Relaxed structures from a DFT study of interstitial Cu in AlAs (F-43m)

They can include metastable forms, forms that only their symmetry keeps from distorting, and reference structures, such as a clean host or a free molecule. Many lattices were held, and may come from another functional.

A supercell with the defect (32 Al, 32 As and 1 Cu atoms, charge +1), relaxed in r2SCAN:
65
Lattice="0 11.3537 0 -11.3537 0 0 0 0 11.3537" pbc="T T T"
Al 0 0 0.043
Al -8.51 2.843 0.004
Al -2.878 2.879 0.04
Al -5.676 5.677 0.004
Al -8.475 8.476 0.039
Al -2.843 8.511 0.004
As -9.927 1.426 1.423
As -4.262 1.412 1.424
As -7.095 4.258 1.421
As -1.413 4.262 1.424
As -9.941 7.091 1.424
As -4.259 7.094 1.421
As -7.092 9.941 1.424
As -1.427 9.926 1.423
Al -8.517 0 2.838
Al -2.836 0 2.838
Al -5.676 2.843 2.838
Al 0.001 2.837 2.838
Al -8.51 5.677 2.838
Al -2.843 5.677 2.838
Al -5.676 8.511 2.838
Al 0.001 8.518 2.838
As -7.092 1.412 4.253
As -1.427 1.426 4.255
As -9.941 4.262 4.253
As -4.259 4.258 4.257
As -7.095 7.094 4.256
As -1.413 7.091 4.253
As -9.927 9.927 4.255
As -4.263 9.941 4.253
Al 0.001 0 5.633
Al -8.474 2.879 5.636
Al -2.878 8.475 5.636
Al -5.676 0 5.678
Al -2.843 2.843 5.671
Al -5.676 5.677 5.672
Al 0.001 5.677 5.678
Al -8.51 8.511 5.671
As -9.914 1.439 7.076
As -4.261 1.426 7.089
As -7.092 4.262 7.103
As -1.427 4.26 7.089
As -9.927 7.092 7.089
As -4.262 7.091 7.103
As -7.093 9.927 7.089
As -1.44 9.913 7.076
Al -8.471 0 8.515
Al -2.881 0 8.515
Cu -0.001 -0.001 8.514
Al -5.676 2.837 8.515
Al 0.001 2.882 8.515
Al -8.517 5.677 8.515
Al -2.836 5.677 8.515
Al -5.676 8.518 8.515
Al 0.001 8.472 8.515
As -7.093 1.426 9.942
As -9.927 4.26 9.942
As -4.262 4.262 9.928
As -7.092 7.091 9.928
As -1.427 7.092 9.942
As -4.261 9.927 9.942
As -1.44 1.439 9.956
As -9.915 9.914 9.955
Al -5.676 0 11.351
Al 0.001 5.677 11.351

A supercell with the defect (108 Al, 108 As and 1 Cu atoms, charge +1), relaxed in r2SCAN:
217
Lattice="0 17.0306 0 -17.0306 0 0 0 0 17.0306" pbc="T T T"
Al -11.344 0 0.001
Al -5.687 0 0.001
Al 0 0 0.048
Al -14.185 2.845 0.007
Al -8.516 2.841 0.002
Al -2.882 2.883 0.044
Al -11.351 5.679 0.001
Al -5.683 5.683 0.004
Al 0 5.687 0.001
Al -14.19 8.515 0.002
Al -8.515 8.515 0.002
Al -2.84 8.516 0.002
Al -11.348 11.348 0.004
Al 0 11.344 0.001
Al -5.679 11.352 0.001
Al -14.148 14.148 0.044
Al -8.514 14.19 0.002
Al -2.845 14.186 0.007
As -15.603 1.427 1.426
As -9.933 1.42 1.421
As -4.264 1.412 1.426
As -12.77 4.261 1.423
As -7.097 4.258 1.42
As -1.412 4.264 1.426
As -15.61 7.097 1.421
As -9.934 7.096 1.42
As -4.259 7.097 1.42
As -12.772 9.933 1.42
As -7.097 9.934 1.42
As -1.421 9.933 1.421
As -15.619 12.766 1.426
As -9.934 12.772 1.42
As -4.261 12.77 1.423
As -12.766 15.618 1.426
As -7.098 15.61 1.421
As -1.428 15.603 1.426
Al -14.191 0 2.848
Al -8.515 0 2.84
Al -2.84 0 2.848
Al -11.351 2.84 2.841
Al -5.683 2.843 2.844
Al 0 2.84 2.848
Al -14.191 5.679 2.841
Al -8.516 5.679 2.84
Al -2.843 5.683 2.844
Al -11.352 8.515 2.84
Al -5.678 8.516 2.84
Al 0 8.515 2.84
Al -14.188 11.348 2.844
Al -8.515 11.352 2.84
Al -2.84 11.352 2.841
Al -11.348 14.188 2.844
Al -5.679 14.191 2.841
Al 0 14.191 2.848
As -12.771 1.42 4.259
As -7.097 1.419 4.259
As -1.42 1.42 4.26
As -15.61 4.259 4.259
As -9.934 4.258 4.258
As -4.259 4.258 4.259
As -12.772 7.096 4.258
As -7.097 7.096 4.258
As -1.419 7.097 4.259
As -15.612 9.933 4.259
As -9.934 9.934 4.258
As -4.258 9.934 4.258
As -12.772 12.772 4.259
As -7.097 12.772 4.258
As -1.421 12.771 4.259
As -15.611 15.611 4.26
As -9.933 15.612 4.259
As -4.26 15.61 4.259
Al -11.352 0 5.677
Al -5.678 0 5.677
Al 0 0 5.677
Al -14.19 2.841 5.676
Al -8.515 2.84 5.677
Al -2.84 2.841 5.677
Al -11.352 5.679 5.676
Al -5.678 5.679 5.677
Al 0 5.678 5.677
Al -14.19 8.515 5.677
Al -8.515 8.515 5.677
Al -2.84 8.515 5.677
Al -11.352 11.352 5.677
Al -5.678 11.352 5.676
Al 0 11.352 5.677
Al -14.19 14.19 5.677
Al -8.515 14.19 5.677
Al -2.84 14.19 5.676
As -15.611 1.42 7.093
As -9.933 1.419 7.095
As -4.26 1.42 7.095
As -12.772 4.258 7.095
As -7.097 4.258 7.096
As -1.421 4.259 7.095
As -15.612 7.097 7.095
As -9.934 7.096 7.096
As -4.258 7.096 7.096
As -12.772 9.934 7.096
As -7.097 9.934 7.096
As -1.419 9.933 7.095
As -15.61 12.771 7.095
As -9.934 12.772 7.096
As -4.259 12.772 7.095
As -12.771 15.61 7.095
As -7.097 15.612 7.095
As -1.42 15.611 7.093
Al -14.191 0 8.505
Al -8.515 0 8.514
Al -2.84 0 8.505
Al -11.348 2.843 8.509
Al -5.679 2.84 8.513
Al 0 2.84 8.505
Al -14.188 5.683 8.509
Al -8.515 5.679 8.513
Al -2.84 5.679 8.513
Al -11.352 8.516 8.513
Al -5.678 8.515 8.513
Al 0 8.515 8.514
Al -2.843 11.348 8.509
Al -14.191 11.352 8.513
Al -8.516 11.352 8.513
Al -11.351 14.191 8.513
Al -5.683 14.188 8.509
Al 0 14.191 8.505
As -12.766 1.412 9.928
As -7.098 1.42 9.933
As -1.428 1.427 9.928
As -15.619 4.264 9.928
As -9.934 4.258 9.934
As -4.261 4.261 9.931
As -12.772 7.097 9.934
As -7.097 7.096 9.934
As -1.421 7.097 9.933
As -15.61 9.933 9.933
As -9.934 9.934 9.934
As -4.259 9.933 9.934
As -12.77 12.77 9.931
As -7.097 12.772 9.934
As -1.412 12.766 9.928
As -15.603 15.603 9.928
As -9.933 15.61 9.933
As -4.264 15.618 9.928
Al 0 0 11.306
Al -2.845 2.845 11.347
Al -14.148 2.883 11.309
Al -11.348 5.683 11.349
Al -5.683 11.348 11.349
Al -2.882 14.148 11.309
Al -14.185 14.186 11.347
Al -11.344 0 11.352
Al -5.687 0 11.352
Al -8.514 2.841 11.351
Al -5.679 5.679 11.352
Al 0 5.687 11.352
Al -14.19 8.516 11.351
Al -8.515 8.515 11.352
Al -2.84 8.515 11.351
Al 0 11.344 11.352
Al -11.351 11.352 11.352
Al -8.516 14.19 11.351
As -15.59 1.44 12.752
As -9.932 1.42 12.773
As -4.265 1.427 12.765
As -12.766 4.264 12.78
As -7.098 4.259 12.772
As -1.428 4.265 12.765
As -15.611 7.099 12.773
As -9.933 7.097 12.774
As -4.26 7.097 12.772
As -12.771 9.933 12.772
As -7.097 9.933 12.774
As -1.42 9.932 12.773
As -15.603 12.766 12.765
As -9.933 12.771 12.772
As -4.264 12.766 12.78
As -12.766 15.603 12.765
As -7.099 15.611 12.773
As -1.44 15.59 12.752
Al -14.144 0 14.192
Al -8.515 0 14.192
Al -2.886 0 14.192
Cu 0 0 14.192
Al -11.344 2.84 14.192
Al -5.687 2.84 14.192
Al 0 2.886 14.192
Al -14.191 5.687 14.192
Al -8.515 5.678 14.192
Al -2.84 5.687 14.192
Al -11.352 8.515 14.192
Al -5.678 8.515 14.192
Al 0 8.515 14.192
Al -14.191 11.344 14.192
Al -2.84 11.344 14.192
Al -8.515 11.352 14.192
Al 0 14.145 14.192
Al -11.344 14.191 14.192
Al -5.687 14.191 14.192
As -12.766 1.427 15.62
As -7.099 1.42 15.612
As -1.44 1.44 15.633
As -15.603 4.265 15.62
As -9.933 4.259 15.613
As -4.264 4.264 15.604
As -12.771 7.097 15.613
As -7.097 7.097 15.611
As -1.42 7.099 15.612
As -15.611 9.932 15.612
As -9.933 9.933 15.611
As -4.26 9.933 15.613
As -12.766 12.766 15.604
As -7.098 12.771 15.613
As -1.428 12.766 15.62
As -15.59 15.59 15.633
As -9.932 15.611 15.612
As -4.265 15.603 15.62

A supercell with the defect (32 Al, 32 As and 1 Cu atoms, charge +1), relaxed in HSE06 with r2SCAN's correction to the forces for the k-mesh:
65
Lattice="0 11.3524 0 -11.3524 0 0 0 0 11.3524" pbc="T T T"
Al 0.001 0.001 0.044
Al -8.509 2.843 0.004
Al -2.88 2.881 0.042
Al -5.676 5.677 0.004
Al -8.471 8.472 0.042
Al -2.842 8.51 0.004
As -9.926 1.426 1.423
As -4.263 1.412 1.425
As -7.094 4.258 1.421
As -1.412 4.262 1.425
As -9.94 7.089 1.425
As -4.259 7.093 1.421
As -7.09 9.94 1.425
As -1.427 9.925 1.423
Al -8.515 0.001 2.837
Al -2.836 0 2.837
Al -5.676 2.843 2.838
Al 0.001 2.837 2.837
Al -8.509 5.676 2.838
Al -2.842 5.677 2.837
Al -5.676 8.51 2.837
Al 0.001 8.517 2.837
As -7.091 1.412 4.253
As -1.427 1.426 4.253
As -9.94 4.261 4.253
As -4.259 4.258 4.256
As -7.094 7.093 4.256
As -1.412 7.089 4.252
As -9.926 9.925 4.253
As -4.263 9.94 4.252
Al 0.001 0 5.63
Al -8.473 2.88 5.634
Al -2.88 8.472 5.633
Al -5.675 0.001 5.677
Al -2.842 2.843 5.67
Al -5.676 5.676 5.671
Al 0.001 5.676 5.677
Al -8.509 8.51 5.67
As -9.911 1.441 7.073
As -4.261 1.426 7.088
As -7.091 4.261 7.102
As -1.427 4.261 7.088
As -9.926 7.09 7.088
As -4.263 7.089 7.102
As -7.091 9.925 7.087
As -1.443 9.909 7.071
Al -8.468 0 8.513
Al -2.883 0 8.514
Al -5.675 2.837 8.514
Al 0.001 2.884 8.514
Al -8.515 5.676 8.513
Al -2.836 5.677 8.513
Al -5.675 8.517 8.513
Al 0.001 8.469 8.514
Cu -0.004 11.347 8.518
As -7.091 1.426 9.941
As -9.926 4.261 9.941
As -4.263 4.262 9.927
As -7.09 7.09 9.927
As -1.427 7.091 9.941
As -4.261 9.925 9.941
As -1.443 1.444 9.958
As -9.909 9.909 9.957
Al -5.675 0.001 11.35
Al 0.001 5.677 11.35

A supercell with the defect (32 Al, 32 As and 1 Cu atoms, charge +1), relaxed in PBEsol with r2SCAN's correction to the forces for the k-mesh:
65
Lattice="0 11.3638 0 -11.3638 0 0 0 0 11.3638" pbc="T T T"
Al 0.001 0.001 0.035
Al -8.517 2.846 0.004
Al -2.884 2.884 0.044
Al -5.681 5.682 0.004
Al -8.48 8.479 0.043
Al -2.845 8.518 0.004
As -9.937 1.427 1.422
As -4.267 1.41 1.427
As -7.101 4.263 1.422
As -1.412 4.266 1.426
As -9.954 7.096 1.426
As -4.264 7.1 1.422
As -1.428 9.936 1.422
As -7.098 9.951 1.426
Al -8.527 0 2.84
Al -2.835 0 2.841
Al -5.681 2.846 2.84
Al 0.001 2.836 2.84
Al -8.518 5.682 2.84
Al -2.845 5.682 2.84
Al -5.681 8.519 2.84
Al 0 8.529 2.841
As -7.097 1.411 4.256
As -1.427 1.427 4.261
As -9.953 4.266 4.256
As -4.263 4.263 4.26
As -7.101 7.1 4.26
As -1.412 7.097 4.257
As -9.937 9.936 4.261
As -4.267 9.951 4.256
Al 0.001 0 5.646
Al -8.479 2.885 5.637
Al -2.885 8.479 5.638
Al -5.681 0 5.686
Al -2.845 2.847 5.676
Al -5.681 5.682 5.677
Al 0.001 5.682 5.686
Al -8.517 8.518 5.676
As -9.921 1.442 7.081
As -4.262 1.427 7.096
As -7.097 4.266 7.112
As -1.428 4.262 7.096
As -9.936 7.101 7.095
As -4.268 7.096 7.113
As -7.101 9.936 7.095
As -1.443 9.92 7.081
Al -8.486 0 8.522
Al -2.876 0 8.522
Al -5.681 2.836 8.522
Al 0.001 2.877 8.522
Al -8.527 5.682 8.522
Al -2.835 5.682 8.523
Al -5.682 8.528 8.523
Al 0.001 8.487 8.522
Cu -0.001 11.362 8.522
As -4.267 4.266 9.935
As -7.098 7.097 9.935
As -7.101 1.427 9.95
As -1.443 1.442 9.966
As -9.937 4.262 9.95
As -1.428 7.101 9.951
As -9.922 9.921 9.965
As -4.263 9.936 9.95
Al -5.682 0 11.358
Al 0 5.682 11.358
